Crystal record: Cd4N6ICl (C2)

This crystal was modelled from Cd2P3Cl (C2/c) by replacing 50% of the Cl by I in an ordered pattern, then replacing P by N.

Structure relaxed by r2SCAN in the program VASP. Relaxed separately: PBE (VASP) and the machine-learned potential PET-OMat-S.

Computing times, on virtual CPUs of a shared server
Method | k-points | Work | Runs | Total CPU time
r2SCAN (VASP) | 4×4×3 or 6×6×5 | 4 cells of 12 atoms, relaxed | 51 | 11 h
PBE (VASP) | 4×4×3 or 6×6×5 | 4 cells of 12 atoms, relaxed | 38 | 4.3 h
PET-OMat-S | n/a | 4 cells of 12 atoms, relaxed, some with phonons and elastic constants | 269 | 2.6 min
This crystal was computed as one of a series. A total includes any relaxation, mostly from another method's geometry, and further runs for band edges, spin states, other properties or references, whose cells and meshes can differ.

The cell's proportions changed by 26% as it relaxed. A machine-learned potential finds that this structure, once disturbed, distorts and gains at least 277 meV per atom. Spin-orbit coupling is left out of the properties listed below, though the crystal holds I. The formation energy's elemental references include the I2 molecule. The density of states is a broadened average over interpolated bands, and can be 20% or more from the value at the Fermi level itself.

{"space_group": "C2 (No. 5)", "abc_angstrom": [7.507, 8.22, 5.781], "angles": [90, 97.33, 90], "sites": [["N", "4c", 0.0734, 0.4621, 0.1957], ["N", "4c", 0.4254, 0.037, 0.3058], ["N", "2a", 0, 0.3607, 0], ["N", "2b", 0, 0.6381, 0.5], ["I", "2a", 0, 0.8999, 0], ["Cl", "2b", 0, 0.1076, 0.5], ["Cd", "4c", 0.2569, 0.6553, 0.0203], ["Cd", "4c", 0.2538, 0.3425, 0.5062]]}

Method | Band gap (eV) | Formation energy (eV/atom) | Volume per atom (Å³) | Density of states within 0.4 eV of E_F (states/eV per atom)
r2SCAN | 0.19 | 0.386 | 14.74 | n/a
PBE | 0.00 | 0.490 | 15.53 | 0.16
PET-OMat-S | n/a | 0.412 | 16.21 | n/a

At 0 K, PET-OMat-S finds it unstable against strain. In r2SCAN it is unstable against its elements.